Relaxed structures: NbVO4

A uniaxial stress strained NbVO4 along [010]. Positive strain is tensile. Indices refer to the conventional cell of the ordered crystal (Pmn21). The atoms and the rest of the lattice relaxed, so that the only stress is the imposed one.

NbVO4 (Pmn21), spin-polarized, relaxed in PBEsol (GPAW):
{"group": "Pmn2_1", "cell": {"a": 2.982, "b": 9.366, "c": 4.674}, "sites": [["Nb", "2a", 0, 0.8605, 0.4854], ["O", "2a", 0, 0.0257, 0.8079], ["O", "2a", 0, 0.2259, 0.2076], ["O", "2a", 0, 0.5238, 0.8011], ["O", "2a", 0, 0.7211, 0.2007], ["V", "2a", 0, 0.3911, 0.4972]]}

NbVO4 (Pmn21), +0.75% uniaxial strain along [010], spin-polarized, relaxed in PBEsol (GPAW):
{"group": "Pmn2_1", "cell": {"a": 2.978, "b": 9.436, "c": 4.652}, "sites": [["Nb", "2a", 0, 0.8605, 0.4853], ["O", "2a", 0, 0.0271, 0.8051], ["O", "2a", 0, 0.2247, 0.2103], ["O", "2a", 0, 0.5247, 0.7992], ["O", "2a", 0, 0.7202, 0.2031], ["V", "2a", 0, 0.3909, 0.4971]]}

NbVO4 (Pmn21), +1.5% uniaxial strain along [010], spin-polarized, relaxed in PBEsol (GPAW):
{"group": "Pmn2_1", "cell": {"a": 2.974, "b": 9.507, "c": 4.631}, "sites": [["Nb", "2a", 0, 0.8605, 0.4851], ["O", "2a", 0, 0.028, 0.8029], ["O", "2a", 0, 0.2238, 0.2124], ["O", "2a", 0, 0.5253, 0.7977], ["O", "2a", 0, 0.7196, 0.2048], ["V", "2a", 0, 0.3907, 0.497]]}

NbVO4 (Pmn21), +2.25% uniaxial strain along [010], spin-polarized, relaxed in PBEsol (GPAW):
{"group": "Pmn2_1", "cell": {"a": 2.97, "b": 9.577, "c": 4.611}, "sites": [["Nb", "2a", 0, 0.8604, 0.485], ["O", "2a", 0, 0.029, 0.8008], ["O", "2a", 0, 0.223, 0.2146], ["O", "2a", 0, 0.526, 0.7961], ["O", "2a", 0, 0.7189, 0.2066], ["V", "2a", 0, 0.3906, 0.497]]}

NbVO4 (Pmn21), +2.25% uniaxial strain along [010], other dimensions held, spin-polarized, relaxed in PBEsol (GPAW):
{"group": "Pmn2_1", "cell": {"a": 2.982, "b": 9.577, "c": 4.674}, "sites": [["Nb", "2a", 0, 0.8599, 0.4833], ["O", "2a", 0, 0.0285, 0.806], ["O", "2a", 0, 0.2238, 0.2091], ["O", "2a", 0, 0.5249, 0.7992], ["O", "2a", 0, 0.7203, 0.2047], ["V", "2a", 0, 0.3914, 0.4977]]}
